Crystal record: YNbCoZn (Amm2)

This crystal was built from YNbNiZn (Pm; itself made from CuZr by substitution) by replacing Ni by Co.

PBE: plane-wave DFT (VASP), gave the structure

Computing times, on virtual CPUs of a shared server
Method | k-points | One run
PBE (VASP) | 12×9×8 | 3.9 min on 1 CPU
One run is the wall time to compute the 4-atom cell from scratch, at fixed geometry with those k-points, plus any analysis of its bands, orbitals and charges, which differs between methods.

A machine-learned potential finds that this structure, once disturbed, distorts and gains at least 24 meV per atom. The density of states is a broadened average over interpolated bands, and can be 20% or more from the value at the Fermi level itself. The properties listed below are for a state with no moment on Co. The Fermi velocity is from interpolated bands, which at times puts it 10 to 20% too low.

The crystal is orthorhombic (Amm2). Its primitive cell in POSCAR format:
YNbCoZn
1.0
3.3894 0 -0.037
0 3.9289 0
-1.6349 0 5.4928
Co Zn Y Nb
1 1 1 1
Direct
0.9098 0 0.3196
0.0591 0.5 0.6183
0.6617 0 0.8234
0.3694 0.5 0.2387

Method | Formation energy (eV/atom) | Volume per atom (Å³) | Density of states at E_F (states/eV per atom) | Mean Fermi velocity (10⁵ m/s)
PBE | −0.008 | 18.23 | 0.81 | 2.6

It has no band gap in PBE. The machine-learned potential SevenNet-l3i5 has no result, as it relaxes the parent to another structure.